Relaxed structures: NbW3Se8

One point defect at a time was put into NbW3Se8: Se vacancy (site 2 of 4); Nb-on-Se antisite (site 2 of 4); Se-on-W antisite (site 1 of 3). The perfect cell has 24 atoms. Its lattice was held, and the atoms relaxed.

A neutral Se vacancy (site 2 of 4) in NbW3Se8 (Pmm2), 24-atom cell, relaxed in PBE+D3(BJ) (VASP):
23
Lattice="-6.634 0 0 3.317 0 5.7464 0 12.655 0" pbc="T T T"
W -3.317 12.65 0.805
W 0 0.001 0.957
Se 0 4.65 0.959
Se -3.317 4.653 0.954
Se -3.317 7.994 0.963
Se 0 7.997 0.958
Se -4.942 1.654 1.862
Se -1.692 1.654 1.862
W -4.976 6.323 1.916
W -1.658 6.323 1.916
Se -4.945 11.027 1.925
Se -1.689 11.027 1.925
Se -1.653 4.652 3.833
Se 1.653 4.652 3.833
Se -1.663 7.994 3.83
Se 1.663 7.994 3.83
Nb -1.526 0.034 3.931
Nb 1.526 0.034 3.931
Se -3.317 1.685 4.807
W -3.317 6.321 4.79
W 0 6.33 4.79
Se 0 10.823 4.802
Se -3.317 11.013 4.773

A neutral Nb-on-Se antisite (site 2 of 4) in NbW3Se8 (Pmm2), 24-atom cell, relaxed in PBE+D3(BJ) (VASP):
24
Lattice="-6.634 0 0 3.317 0 5.7464 0 12.655 0" pbc="T T T"
Se 0.006 4.635 0.9
Se -3.289 4.654 0.861
Se -3.303 7.982 0.899
Se 0.006 7.987 0.897
W -0.075 0.01 0.983
W -3.4 12.534 1.016
Se -5.018 1.702 1.806
W -4.972 6.305 1.844
W -1.638 6.306 1.862
Se -5.129 10.903 1.919
Se -1.671 1.722 2.014
Se -1.691 10.986 2.02
Se -1.644 4.631 3.784
Se 1.654 4.645 3.765
Se -1.664 7.993 3.769
Se 1.675 7.99 3.757
Nb 1.535 12.645 3.805
Nb -1.679 0.048 3.979
W -3.312 6.304 4.733
W 0.007 6.336 4.71
Se -0.078 10.9 4.845
Se -3.408 10.985 4.832
Se -3.501 1.794 4.861
Nb 0.442 1.978 5.454

A neutral Se-on-W antisite (site 1 of 3) in NbW3Se8 (Pmm2), 24-atom cell, relaxed in PBE+D3(BJ) (VASP):
24
Lattice="-6.634 0 0 3.317 0 5.7464 0 12.655 0" pbc="T T T"
W -3.324 0 0.909
W -0.037 0 0.899
Se -0.075 4.673 0.924
Se -0.075 7.982 0.924
Se -3.425 4.562 1.066
Se -3.425 8.092 1.066
Se -4.999 1.654 1.881
Se -1.678 1.672 1.886
W -5.048 6.327 1.877
Se -4.999 11.001 1.881
Se -1.678 10.982 1.886
W -1.768 6.327 1.958
Se 1.692 4.569 3.694
Se 1.692 8.086 3.694
Se -1.697 4.673 3.816
Se -1.697 7.982 3.816
Nb -1.68 0 3.851
Nb 1.64 0 3.863
W -3.34 6.327 4.688
Se -3.335 1.726 4.79
Se -0.023 1.719 4.792
Se -3.335 10.929 4.79
Se -0.023 10.936 4.792
Se 0.625 6.327 5.16
